Relaxed structures: AuAg7InSn

A uniaxial stress strained AuAg7InSn along [001]. Positive strain is tensile. Indices refer to the conventional cell of the ordered crystal (Pm). The atoms and the rest of the lattice relaxed, so that the only stress is the imposed one.

AuAg7InSn (Pm), -0.8% uniaxial strain along [001], relaxed in r2SCAN (VASP):
{"group": "Pm", "cell": {"a": 5.102, "b": 3.165, "c": 11.771, "beta": 96.49}, "sites": [["Ag", "1a", 0.2043, 0, 0.5972], ["Ag", "1a", 0.3869, 0, 0.2102], ["Ag", "1a", 0.6087, 0, 0.7888], ["Ag", "1a", 0.7964, 0, 0.4036], ["Ag", "1b", 0.2965, 0.5, 0.4041], ["Ag", "1b", 0.7061, 0.5, 0.5963], ["Ag", "1b", 0.8876, 0.5, 0.2115], ["Au", "1b", 0.1164, 0.5, 0.7914], ["In", "1b", 0.4997, 0.5, 0.0028], ["Sn", "1a", 0.9973, 0, 0.994]]}

AuAg7InSn (Pm), -0.8% uniaxial strain along [001], relaxed in PBEsol (VASP):
{"group": "Pm", "cell": {"a": 5.087, "b": 3.089, "c": 11.625, "beta": 96.95}, "sites": [["Ag", "1a", 0.2022, 0, 0.5966], ["Ag", "1a", 0.394, 0, 0.2091], ["Ag", "1a", 0.6033, 0, 0.7903], ["Ag", "1a", 0.7983, 0, 0.4036], ["Ag", "1b", 0.2993, 0.5, 0.4036], ["Ag", "1b", 0.7025, 0.5, 0.5966], ["Ag", "1b", 0.8937, 0.5, 0.2109], ["Au", "1b", 0.1087, 0.5, 0.7911], ["In", "1b", 0.4998, 0.5, 0.0017], ["Sn", "1a", 0.9981, 0, 0.9965]]}

AuAg7InSn (Pm), +0.8% uniaxial strain along [001], relaxed in r2SCAN (VASP):
{"group": "Pm", "cell": {"a": 5.095, "b": 3.132, "c": 11.96, "beta": 96.87}, "sites": [["Ag", "1a", 0.2034, 0, 0.5969], ["Ag", "1a", 0.389, 0, 0.2115], ["Ag", "1a", 0.6053, 0, 0.788], ["Ag", "1a", 0.7967, 0, 0.404], ["Ag", "1b", 0.2967, 0.5, 0.4045], ["Ag", "1b", 0.7045, 0.5, 0.5958], ["Ag", "1b", 0.8906, 0.5, 0.2126], ["Au", "1b", 0.1135, 0.5, 0.7901], ["In", "1b", 0.5018, 0.5, 0.0056], ["Sn", "1a", 0.9985, 0, 0.991]]}

AuAg7InSn (Pm), +0.8% uniaxial strain along [001], relaxed in PBEsol (VASP):
{"group": "Pm", "cell": {"a": 5.073, "b": 3.062, "c": 11.813, "beta": 97.2}, "sites": [["Ag", "1a", 0.202, 0, 0.5964], ["Ag", "1a", 0.3947, 0, 0.2101], ["Ag", "1a", 0.6022, 0, 0.7896], ["Ag", "1a", 0.7983, 0, 0.4039], ["Ag", "1b", 0.2991, 0.5, 0.4039], ["Ag", "1b", 0.702, 0.5, 0.5962], ["Ag", "1b", 0.8951, 0.5, 0.2117], ["Au", "1b", 0.1074, 0.5, 0.7901], ["In", "1b", 0.5006, 0.5, 0.003], ["Sn", "1a", 0.9985, 0, 0.9952]]}

AuAg7InSn (Pm), +1.6% uniaxial strain along [001], relaxed in r2SCAN (VASP):
{"group": "Pm", "cell": {"a": 5.085, "b": 3.121, "c": 12.055, "beta": 96.91}, "sites": [["Ag", "1a", 0.2025, 0, 0.5965], ["Ag", "1a", 0.3896, 0, 0.2126], ["Ag", "1a", 0.6022, 0, 0.7873], ["Ag", "1a", 0.7967, 0, 0.4045], ["Ag", "1b", 0.2964, 0.5, 0.4048], ["Ag", "1b", 0.7029, 0.5, 0.5955], ["Ag", "1b", 0.8927, 0.5, 0.2138], ["Au", "1b", 0.1115, 0.5, 0.7887], ["In", "1b", 0.5052, 0.5, 0.0094], ["Sn", "1a", 0.0003, 0, 0.9869]]}

AuAg7InSn (Pm), +1.6% uniaxial strain along [001], relaxed in PBEsol (VASP):
{"group": "Pm", "cell": {"a": 5.074, "b": 3.045, "c": 11.907, "beta": 97.47}, "sites": [["Ag", "1a", 0.2014, 0, 0.5963], ["Ag", "1a", 0.3958, 0, 0.2107], ["Ag", "1a", 0.6001, 0, 0.7892], ["Ag", "1a", 0.7986, 0, 0.404], ["Ag", "1b", 0.2993, 0.5, 0.4041], ["Ag", "1b", 0.7011, 0.5, 0.5959], ["Ag", "1b", 0.8969, 0.5, 0.2122], ["Au", "1b", 0.1055, 0.5, 0.7894], ["In", "1b", 0.502, 0.5, 0.0042], ["Sn", "1a", 0.9993, 0, 0.9939]]}

AuAg7InSn (Pm), +1.6% uniaxial strain along [001], other dimensions held, relaxed in r2SCAN (VASP):
{"group": "Pm", "cell": {"a": 5.104, "b": 3.145, "c": 12.055, "beta": 96.84}, "sites": [["Ag", "1a", 0.2022, 0, 0.5964], ["Ag", "1a", 0.3894, 0, 0.2131], ["Ag", "1a", 0.6012, 0, 0.787], ["Ag", "1a", 0.7967, 0, 0.4047], ["Ag", "1b", 0.2964, 0.5, 0.405], ["Ag", "1b", 0.7027, 0.5, 0.5955], ["Ag", "1b", 0.893, 0.5, 0.2142], ["Au", "1b", 0.1114, 0.5, 0.7881], ["In", "1b", 0.506, 0.5, 0.0101], ["Sn", "1a", 0.0009, 0, 0.9857]]}

AuAg7InSn (Pm), +1.6% uniaxial strain along [001], other dimensions held, relaxed in PBEsol (VASP):
{"group": "Pm", "cell": {"a": 5.079, "b": 3.076, "c": 11.907, "beta": 97.16}, "sites": [["Ag", "1a", 0.2019, 0, 0.5963], ["Ag", "1a", 0.3937, 0, 0.2112], ["Ag", "1a", 0.6014, 0, 0.7888], ["Ag", "1a", 0.7981, 0, 0.4042], ["Ag", "1b", 0.2987, 0.5, 0.4043], ["Ag", "1b", 0.7019, 0.5, 0.596], ["Ag", "1b", 0.8951, 0.5, 0.2125], ["Au", "1b", 0.1079, 0.5, 0.7891], ["In", "1b", 0.5022, 0.5, 0.0052], ["Sn", "1a", 0.9992, 0, 0.9924]]}
